Relaxed structures: AgCu2Sn

A uniaxial stress strained AgCu2Sn along [010]. Positive strain is tensile. Indices refer to the conventional cell of the ordered crystal (Pm). The atoms and the rest of the lattice relaxed, so that the only stress is the imposed one.

AgCu2Sn (Pm), relaxed in r2SCAN (VASP):
{"group": "Pm", "cell": {"a": 4.862, "b": 4.401, "c": 5.909, "beta": 91.22}, "sites": [["Ag", "1b", 0.1698, 0.5, 0.7356], ["Ag", "1b", 0.6953, 0.5, 0.0007], ["Cu", "1a", 0.3327, 0, 0.4864], ["Cu", "1a", 0.8223, 0, 0.7286], ["Cu", "1a", 0.8578, 0, 0.2791], ["Cu", "1b", 0.1564, 0.5, 0.2673], ["Sn", "1a", 0.303, 0, 0.0165], ["Sn", "1b", 0.6626, 0.5, 0.4858]]}

AgCu2Sn (Pm), -1.6% uniaxial strain along [010], relaxed in LDA (GPAW):
{"group": "Pm", "cell": {"a": 4.818, "b": 4.254, "c": 5.787, "beta": 91.58}, "sites": [["Ag", "1b", 0.1701, 0.5, 0.7374], ["Ag", "1b", 0.6978, 0.5, 0.9985], ["Cu", "1a", 0.3243, 0, 0.49], ["Cu", "1a", 0.8277, 0, 0.7286], ["Cu", "1a", 0.8553, 0, 0.272], ["Cu", "1b", 0.1533, 0.5, 0.2682], ["Sn", "1a", 0.3119, 0, 0.0193], ["Sn", "1b", 0.6596, 0.5, 0.486]]}

AgCu2Sn (Pm), -0.8% uniaxial strain along [010], relaxed in LDA (GPAW):
{"group": "Pm", "cell": {"a": 4.803, "b": 4.288, "c": 5.762, "beta": 91.41}, "sites": [["Ag", "1b", 0.1694, 0.5, 0.7377], ["Ag", "1b", 0.6958, 0.5, 0.9993], ["Cu", "1a", 0.3254, 0, 0.4906], ["Cu", "1a", 0.8269, 0, 0.7294], ["Cu", "1a", 0.8554, 0, 0.2722], ["Cu", "1b", 0.1547, 0.5, 0.2664], ["Sn", "1a", 0.312, 0, 0.0179], ["Sn", "1b", 0.6604, 0.5, 0.4864]]}

AgCu2Sn (Pm), +0.8% uniaxial strain along [010], relaxed in LDA (GPAW):
{"group": "Pm", "cell": {"a": 4.786, "b": 4.357, "c": 5.698, "beta": 91.03}, "sites": [["Ag", "1b", 0.168, 0.5, 0.7385], ["Ag", "1b", 0.6923, 0.5, 0.0003], ["Cu", "1a", 0.3267, 0, 0.4926], ["Cu", "1a", 0.8258, 0, 0.7311], ["Cu", "1a", 0.855, 0, 0.2724], ["Cu", "1b", 0.1573, 0.5, 0.2623], ["Sn", "1a", 0.313, 0, 0.0154], ["Sn", "1b", 0.6618, 0.5, 0.4875]]}

AgCu2Sn (Pm), +1.6% uniaxial strain along [010], relaxed in LDA (GPAW):
{"group": "Pm", "cell": {"a": 4.783, "b": 4.392, "c": 5.662, "beta": 90.89}, "sites": [["Ag", "1b", 0.1675, 0.5, 0.7391], ["Ag", "1b", 0.6907, 0.5, 0.0003], ["Cu", "1a", 0.3269, 0, 0.494], ["Cu", "1a", 0.8257, 0, 0.7318], ["Cu", "1a", 0.8547, 0, 0.272], ["Cu", "1b", 0.1583, 0.5, 0.2603], ["Sn", "1a", 0.3139, 0, 0.0146], ["Sn", "1b", 0.6624, 0.5, 0.4879]]}

AgCu2Sn (Pm), +1.6% uniaxial strain along [010], relaxed in r2SCAN (VASP):
{"group": "Pm", "cell": {"a": 4.846, "b": 4.471, "c": 5.845, "beta": 90.8}, "sites": [["Ag", "1b", 0.1685, 0.5, 0.7369], ["Ag", "1b", 0.6914, 0.5, 0.0013], ["Cu", "1a", 0.3333, 0, 0.4885], ["Cu", "1a", 0.8211, 0, 0.7302], ["Cu", "1a", 0.8571, 0, 0.279], ["Cu", "1b", 0.1597, 0.5, 0.2631], ["Sn", "1a", 0.3046, 0, 0.0141], ["Sn", "1b", 0.6644, 0.5, 0.4868]]}

AgCu2Sn (Pm), +1.6% uniaxial strain along [010], other dimensions held, relaxed in LDA (GPAW):
{"group": "Pm", "cell": {"a": 4.791, "b": 4.392, "c": 5.733, "beta": 91.18}, "sites": [["Ag", "1b", 0.1686, 0.5, 0.7387], ["Ag", "1b", 0.6924, 0.5, 0], ["Cu", "1a", 0.3274, 0, 0.4924], ["Cu", "1a", 0.8262, 0, 0.7295], ["Cu", "1a", 0.8551, 0, 0.2736], ["Cu", "1b", 0.1568, 0.5, 0.263], ["Sn", "1a", 0.3115, 0, 0.0156], ["Sn", "1b", 0.662, 0.5, 0.4871]]}
